Relaxed structures: KI

Hydrostatic pressure was applied to KI. The atoms and the lattice relaxed at each pressure.

KI (Fm-3m), relaxed in SCAN (VASP):
{"group": "Fm-3m", "cell": {"a": 7.059}, "sites": [["I", "4b", 0, 0, 0.5], ["K", "4a", 0, 0, 0]]}

KI (Fm-3m), at 2 GPa, relaxed in r2SCAN (VASP):
{"group": "Fm-3m", "cell": {"a": 6.818}, "sites": [["I", "4b", 0, 0, 0.5], ["K", "4a", 0, 0, 0]]}

KI (Fm-3m), at 2 GPa, relaxed in PBE (Quantum ESPRESSO):
{"group": "Fm-3m", "cell": {"a": 6.849}, "sites": [["I", "4b", 0, 0, 0.5], ["K", "4a", 0, 0, 0]]}

KI (Fm-3m), at 2 GPa, relaxed in SCAN (VASP):
{"group": "Fm-3m", "cell": {"a": 6.797}, "sites": [["I", "4b", 0, 0, 0.5], ["K", "4a", 0, 0, 0]]}

KI (Fm-3m), at 4 GPa, relaxed in r2SCAN (VASP):
{"group": "Fm-3m", "cell": {"a": 6.643}, "sites": [["I", "4b", 0, 0, 0.5], ["K", "4a", 0, 0, 0]]}

KI (Fm-3m), at 4 GPa, relaxed in PBE (Quantum ESPRESSO):
{"group": "Fm-3m", "cell": {"a": 6.66}, "sites": [["I", "4b", 0, 0, 0.5], ["K", "4a", 0, 0, 0]]}

KI (Fm-3m), at 4 GPa, relaxed in SCAN (VASP):
{"group": "Fm-3m", "cell": {"a": 6.627}, "sites": [["I", "4b", 0, 0, 0.5], ["K", "4a", 0, 0, 0]]}

KI (Fm-3m), at 6 GPa, relaxed in r2SCAN (VASP):
{"group": "Fm-3m", "cell": {"a": 6.514}, "sites": [["I", "4b", 0, 0, 0.5], ["K", "4a", 0, 0, 0]]}

KI (Fm-3m), at 6 GPa, relaxed in PBE (Quantum ESPRESSO):
{"group": "Fm-3m", "cell": {"a": 6.522}, "sites": [["I", "4b", 0, 0, 0.5], ["K", "4a", 0, 0, 0]]}

KI (Fm-3m), at 6 GPa, relaxed in SCAN (VASP):
{"group": "Fm-3m", "cell": {"a": 6.499}, "sites": [["I", "4b", 0, 0, 0.5], ["K", "4a", 0, 0, 0]]}

KI (Fm-3m), at 8 GPa, relaxed in r2SCAN (VASP):
{"group": "Fm-3m", "cell": {"a": 6.411}, "sites": [["I", "4b", 0, 0, 0.5], ["K", "4a", 0, 0, 0]]}

KI (Fm-3m), at 8 GPa, relaxed in PBE (Quantum ESPRESSO):
{"group": "Fm-3m", "cell": {"a": 6.413}, "sites": [["I", "4b", 0, 0, 0.5], ["K", "4a", 0, 0, 0]]}

KI (Fm-3m), at 8 GPa, relaxed in SCAN (VASP):
{"group": "Fm-3m", "cell": {"a": 6.4}, "sites": [["I", "4b", 0, 0, 0.5], ["K", "4a", 0, 0, 0]]}
